Computed properties of Hf4GaSn (P4/mcc)

Hf4GaSn was derived from Hf2Si (I4/mcm) by replacing Si by Sn, then making a 1 + 1 superlattice of Sn and Ga (100) planes.

Method
Structure relaxed by r2SCAN in the program VASP. Also run on that structure: MS-B86bl (VASP). Relaxed separately: PBEsol (GPAW) and the machine-learned potential PET-MAD-S 1.6.

Computing times, on virtual CPUs of a shared Intel Xeon server
Method | k-points | One run
r2SCAN (VASP) | 6×5×5 | not given
PBEsol (GPAW) | 6×5×5 | 4.4 min on 2 CPUs
MS-B86bl (VASP) | 6×5×5 | not given
LAK (VASP) | 6×5×5 | not given
PET-MAD-S 1.6 | n/a | under 1 s on 1 CPU
One run is the wall time to compute the 12-atom cell from scratch, at fixed geometry with those k-points, plus any analysis of its bands, orbitals and charges, which differs between methods.

Optical values are for the mean permittivity over polarisations, from direct transitions, broadened by 0.1 eV or more, and lack excitons, local fields and phonons. They have a k-mesh of their own (8×8×8), which can leave them a few per cent off. Free electrons have Gaussian fillings of 0.2 eV here, and an assumed damping of 0.1 eV. In tests on known metals, the reflectance of orange or red light was typically 5 points off, but up to 30 in coloured ones such as copper and gold. In tests on known crystals, the index and extinction at 193 nm were typically 0.1 off, and at times 0.6. MS-B86bl is a meta-GGA “made simple”, meant for molecules on metals. The density of states is a broadened average over interpolated bands, and can be 20% or more from the value at the Fermi level itself.

Structure
data_Hf4GaSn
_symmetry_space_group_name_H-M 'P4/mcc'
_symmetry_Int_Tables_number 124
_cell_length_a 6.787
_cell_length_b 6.787
_cell_length_c 5.413
_cell_angle_alpha 90
_cell_angle_beta 90
_cell_angle_gamma 90
loop_
_atom_site_label
_atom_site_fract_x
_atom_site_fract_y
_atom_site_fract_z
Ga1 0 0 0.25
Sn1 0.5 0.5 0.25
Hf1 0.1423 0.3391 0

Stability
At 0 K, PET-MAD-S 1.6 finds no imaginary vibration at the zone centre.

Properties
Property | r2SCAN | PBEsol | PET-MAD-S 1.6 | MS-B86bl
Formation energy (eV/atom) | −0.397 | −0.386 | −0.393 | n/a
Volume per atom (Å³) | 20.77 | 20.48 | 20.92 | n/a
Reflectance at 589 nm (%) | 41.7 | 42.3 | n/a | 44.4
Refractive index at 589 nm | 3.29 | 3.45 | n/a | 3.59
Extinction coefficient at 193 nm | 2.48 | 2.68 | n/a | 2.78
Bulk modulus (GPa) | n/a | n/a | 106 | n/a
Density of states within 0.4 eV of E_F (states/eV per atom) | 0.71 | 0.82 | n/a | 0.79

It has no band gap in r2SCAN, and the states at the Fermi level are mainly Hf d.